Crystal record: In7BP6As2 (Pm)

In7BP6As2 was built from In7GaP6As2 (Pm; itself made from InP by substitution) by replacing Ga by B.

Structure relaxed by LDA in the program Quantum ESPRESSO. Also run on that structure: the hybrid HSE06@PBE (GPAW). Relaxed separately: the machine-learned potential MACE-MPA-0+D3(BJ).

Computing times, on virtual CPUs of a shared server
Method | k-points | One run
LDA (Quantum ESPRESSO) | 4×6×2 | 4.9 min on 8 CPUs
HSE06@PBE (GPAW) | 2×3×1 | not given
MACE-MPA-0+D3(BJ) | n/a | under 1 s on 1 CPU
One run is the wall time to compute the 16-atom cell from scratch, at fixed geometry with those k-points, plus any analysis of its bands, orbitals and charges, which differs between methods.

The formation energy's elemental references include orthorhombic P.

Method | Band gap (eV) | Formation energy (eV/atom) | Volume per atom (Å³) | Bulk modulus (GPa)
LDA | 0.15 | −0.107 | 23.42 | n/a
HSE06@PBE | 0.86 | n/a | n/a | n/a
MACE-MPA-0+D3(BJ) | n/a | −0.077 | 24.52 | 71

The LDA gap is so narrow that the bands may be crossed or inverted.

At 0 K, MACE-MPA-0+D3(BJ) finds no imaginary vibration in a supercell of 32 atoms.

The crystal is monoclinic, Pm (No. 6), with a = 7.010 Å, b = 4.049 Å, c = 13.388 Å, β = 99.6°. Its sites are P 1a (0.181, 0, 0.5632), 1b (0.190, 1/2, 0.0529), 1a (0.692, 0, 0.0622), 1b (0.938, 1/2, 0.3175), 1b (0.692, 1/2, 0.5948), 1b (0.483, 1/2, 0.8000); B 1b (0.730, 1/2, 0.7435); As 1a (0.889, 0, 0.7922), 1a (0.443, 0, 0.3217); In 1a (0.995, 0, 0.9886), 1a (0.756, 0, 0.2496), 1b (0.989, 1/2, 0.5082), 1a (0.508, 0, 0.5178), 1a (0.257, 0, 0.7506), 1b (0.512, 1/2, 0.9915), 1b (0.246, 1/2, 0.2459). B has 2 As at 2.35 and 2 P at 1.96 to 2.00 Å.